Relaxed structures: InAl2P2As

The outermost plane of As on both faces of a (100) film of InAl2P2As was replaced by N or Sb. The film has 24 atoms in its cell. They relaxed, at the in-plane lattice that an earlier step gave it.

A (100) film of InAl2P2As, about 8 Å thick (on the ordered crystal's own axes), relaxed in PBEsol:
24
Lattice="4.0078 0 0 0 17.0158 0 0 0 19.0118" pbc="T T F"
P 0 1.514 6.264
P 0 6.883 6.284
As 0 12.837 6.252
In 2.004 8.197 6.947
Al 2.004 2.558 6.953
Al 2.004 13.926 7.085
Al 0 11.51 8.321
In 0 0.18 8.431
Al 0 5.783 8.366
P 2.004 10.196 8.456
As 2.004 4.353 8.583
P 2.004 15.65 8.658
P 0 7.143 10.353
As 0 12.861 10.429
P 0 1.688 10.556
In 2.004 8.688 10.581
Al 2.004 14.291 10.646
Al 2.004 3.002 10.691
Al 0 5.419 11.927
Al 0 11.066 12.058
In 0 16.705 12.065
P 2.004 10.022 12.748
P 2.004 15.391 12.728
As 2.004 4.329 12.759

A (100) film of InAl2P2As, about 8 Å thick (on the ordered crystal's own axes), with N for the outermost As, relaxed in PBEsol:
24
Lattice="4.0078 0 0 0 17.0158 0 0 0 19.5125" pbc="T T F"
P 0 7.211 6.408
P 0 1.221 6.458
Al 2.004 2.349 7.007
In 2.004 8.447 7.206
N 0 13.092 7.725
Al 2.004 13.551 7.782
Al 0 5.814 8.312
As 2.004 4.348 8.361
In 0 0.02 8.698
P 2.004 10.345 8.86
Al 0 11.676 8.912
P 2.004 15.514 9.079
P 0 7.006 10.433
Al 2.004 3.168 10.601
P 0 1.837 10.652
In 2.004 8.528 10.814
As 0 12.855 11.151
Al 2.004 14.322 11.201
Al 0 5.043 11.73
N 2.004 4.585 11.788
In 0 16.954 12.306
Al 0 10.857 12.505
P 2.004 9.729 13.055
P 2.004 15.719 13.105

A (100) film of InAl2P2As, about 8 Å thick (on the ordered crystal's own axes), with Sb for the outermost As, relaxed in PBEsol:
24
Lattice="4.0078 0 0 0 17.0158 0 0 0 19.5125" pbc="T T F"
Sb 0 12.795 6.157
P 0 1.589 6.54
P 0 6.796 6.578
In 2.004 8.127 7.208
Al 2.004 14.03 7.227
Al 2.004 2.609 7.263
Al 0 11.472 8.481
In 0 0.214 8.681
Al 0 5.765 8.695
P 2.004 10.161 8.666
P 2.004 15.679 8.872
As 2.004 4.35 8.953
P 0 7.171 10.641
As 0 12.858 10.559
P 0 1.653 10.846
In 2.004 8.722 10.832
Al 2.004 14.273 10.818
Al 2.004 2.964 11.032
Al 0 11.117 12.25
Al 0 5.522 12.286
In 0 16.634 12.305
P 2.004 15.304 12.935
P 2.004 10.097 12.973
Sb 2.004 4.287 13.355
